Relaxed structures: SrSe

In SrSe, every Sr atom was replaced by Ca or Ba. Each began in the structure of SrSe, and the atoms and the lattice relaxed within its symmetry.

SrSe (R3m), relaxed in r2SCAN (VASP):
{"group": "R3m", "cell": {"a": 4.352, "c": 22.829}, "sites": [["Se", "3a", 0, 0, 0.4142], ["Se", "3a", 0, 0, 0.5835], ["Sr", "3a", 0, 0, 0], ["Sr", "3a", 0, 0, 0.8307]]}

SrSe (R3m), relaxed in PBEsol (VASP):
{"group": "R3m", "cell": {"a": 4.3, "c": 22.573}, "sites": [["Se", "3a", 0, 0, 0.4143], ["Se", "3a", 0, 0, 0.5833], ["Sr", "3a", 0, 0, 0.0001], ["Sr", "3a", 0, 0, 0.8307]]}

SrSe (R3m), relaxed in AM05 (SIESTA):
{"group": "R3m", "cell": {"a": 4.319, "c": 22.593}, "sites": [["Se", "3a", 0, 0, 0.4144], ["Se", "3a", 0, 0, 0.5832], ["Sr", "3a", 0, 0, 0.0002], ["Sr", "3a", 0, 0, 0.8306]]}

CaSe (R3m), relaxed in r2SCAN (VASP):
{"group": "R3m", "cell": {"a": 4.127, "c": 21.632}, "sites": [["Ca", "3a", 0, 0, 0.1693], ["Ca", "3a", 0, 0, 0], ["Se", "3a", 0, 0, 0.4161], ["Se", "3a", 0, 0, 0.5862]]}

CaSe (R3m), relaxed in PBEsol (VASP):
{"group": "R3m", "cell": {"a": 4.079, "c": 21.403}, "sites": [["Ca", "3a", 0, 0, 0.1693], ["Ca", "3a", 0, 0, 0.9999], ["Se", "3a", 0, 0, 0.4163], ["Se", "3a", 0, 0, 0.5861]]}

CaSe (R3m), relaxed in AM05 (SIESTA):
{"group": "R3m", "cell": {"a": 4.093, "c": 21.438}, "sites": [["Ca", "3a", 0, 0, 0.0001], ["Ca", "3a", 0, 0, 0.8307], ["Se", "3a", 0, 0, 0.414], ["Se", "3a", 0, 0, 0.5837]]}

BaSe (R3m), relaxed in r2SCAN (VASP):
{"group": "R3m", "cell": {"a": 4.591, "c": 24.087}, "sites": [["Ba", "3a", 0, 0, 0.0002], ["Ba", "3a", 0, 0, 0.169], ["Se", "3a", 0, 0, 0.4169], ["Se", "3a", 0, 0, 0.5854]]}

BaSe (R3m), relaxed in PBEsol (VASP):
{"group": "R3m", "cell": {"a": 4.524, "c": 23.737}, "sites": [["Ba", "3a", 0, 0, 0.831], ["Ba", "3a", 0, 0, 0.9998], ["Se", "3a", 0, 0, 0.4147], ["Se", "3a", 0, 0, 0.5829]]}

CaSe (R3m), held on the lattice of SrSe, relaxed in r2SCAN (VASP):
{"group": "R3m", "cell": {"a": 4.352, "c": 22.83}, "sites": [["Ca", "3a", 0, 0, 0.0001], ["Ca", "3a", 0, 0, 0.1694], ["Se", "3a", 0, 0, 0.416], ["Se", "3a", 0, 0, 0.5861]]}

CaSe (R3m), held on the lattice of SrSe, relaxed in PBEsol (VASP):
{"group": "R3m", "cell": {"a": 4.3, "c": 22.573}, "sites": [["Ca", "3a", 0, 0, 0.0001], ["Ca", "3a", 0, 0, 0.1693], ["Se", "3a", 0, 0, 0.4162], ["Se", "3a", 0, 0, 0.586]]}

CaSe (R3m), held on the lattice of SrSe, relaxed in AM05 (SIESTA):
{"group": "R3m", "cell": {"a": 4.319, "c": 22.594}, "sites": [["Ca", "3a", 0, 0, 0.8307], ["Ca", "3a", 0, 0, 0], ["Se", "3a", 0, 0, 0.4141], ["Se", "3a", 0, 0, 0.5836]]}
